Relaxed structures: ScGaN2

In ScGaN2, every Sc atom was replaced by Al or In. Each began in the structure of ScGaN2, and the atoms and the lattice relaxed within its symmetry.

AlGaN2 (R-3m), relaxed in LDA (VASP):
{"group": "R-3m", "cell": {"a": 2.904, "c": 14.222}, "sites": [["Al", "3b", 0, 0, 0.5], ["Ga", "3a", 0, 0, 0], ["N", "6c", 0, 0, 0.2467]]}

InGaN2 (R-3m), relaxed in PBEsol (Quantum ESPRESSO):
{"group": "R-3m", "cell": {"a": 3.133, "c": 15.421}, "sites": [["Ga", "3a", 0, 0, 0], ["In", "3b", 0, 0, 0.5], ["N", "6c", 0, 0, 0.2577]]}

InGaN2 (R-3m), relaxed in LDA (VASP):
{"group": "R-3m", "cell": {"a": 3.112, "c": 15.331}, "sites": [["Ga", "3a", 0, 0, 0], ["In", "3b", 0, 0, 0.5], ["N", "6c", 0, 0, 0.2581]]}

InGaN2 (R-3m), held on the lattice of ScGaN2, relaxed in PBEsol (Quantum ESPRESSO):
{"group": "R-3m", "cell": {"a": 3.106, "c": 14.755}, "sites": [["Ga", "3a", 0, 0, 0], ["In", "3b", 0, 0, 0.5], ["N", "6c", 0, 0, 0.2577]]}

InGaN2 (R-3m), held on the lattice of ScGaN2, relaxed in LDA (VASP):
{"group": "R-3m", "cell": {"a": 3.084, "c": 14.639}, "sites": [["Ga", "3a", 0, 0, 0], ["In", "3b", 0, 0, 0.5], ["N", "6c", 0, 0, 0.2581]]}
